Crystal record: ScHfCu2 (P4/mmm)

ScHfCu2 was modelled from ScTaCu2 (P4/mmm; itself made from CuZr by substitution) by replacing Ta by Hf.

Method
We optimised the atoms and lattice with plane-wave PBEsol in our DFT code, keeping the symmetry. For comparison we relaxed it with r2SCAN+SOC (our DFT code), the machine-learned potential PET-MAD-S 1.6 and PBE (VASP).

Computing times, on virtual CPUs of a shared Intel Xeon (Granite Rapids) server
Method | k-points | One run
PBEsol (our DFT code) | 12×12×6 | 55 s on 1 CPU
PBE (VASP) | 12×12×6 | not given
r2SCAN+SOC (our DFT code) | 12×12×6 | 2.3 min on 6 CPUs
PET-MAD-S 1.6 | n/a | under 1 s on 1 CPU
One run is the wall time to compute the 4-atom cell from scratch, at fixed geometry with those k-points, plus any analysis of its bands, orbitals and charges, which differs between methods.

The density of states is a broadened average over interpolated bands, and can be 20% or more from the value at the Fermi level itself. PBEsol: This metal's shear constants change too much with the k-mesh or smearing to give. The Fermi velocity is from interpolated bands, which at times puts it 10 to 20% too low. A review of the runs doubts the density of states, as the average over energy may be far from the value at the Fermi level itself, and can even change the other way.

Structure
The crystal is tetragonal (P4/mmm). Its primitive cell in JSON:
{"lattice_angstrom": [[3.1935, 0.0, 0.0], [0.0, 0.0, -3.1935], [0.0, 6.4613, 0.0]], "species": ["Sc", "Cu", "Cu", "Hf"], "fractional": [[0.5, 0.5, 0.5], [0.0, 0.0, 0.7576], [0.0, 0.0, 0.2424], [0.5, 0.5, 0.0]]}

Properties
Property | PBEsol | r2SCAN+SOC | PET-MAD-S 1.6 | PBE
Formation energy (eV/atom) | −0.178 | −0.188 | −0.194 | −0.179
Volume per atom (Å³) | 16.47 | 16.92 | 16.86 | 17.24
Bulk modulus (GPa) | 111 | n/a | 101 | n/a
Density of states at E_F (states/eV per atom) | 1.08 | 0.94 | n/a | 1.14
Highest phonon at Γ (cm⁻¹) | 224 | n/a | 213 | n/a
Mean Fermi velocity (10⁵ m/s) | 2.7 | 2.9 | n/a | 2.6

It has no band gap in PBEsol, and the states at the Fermi level are mainly Hf d and Sc d.

Stability
At 0 K, PBEsol finds no imaginary vibration at the zone centre.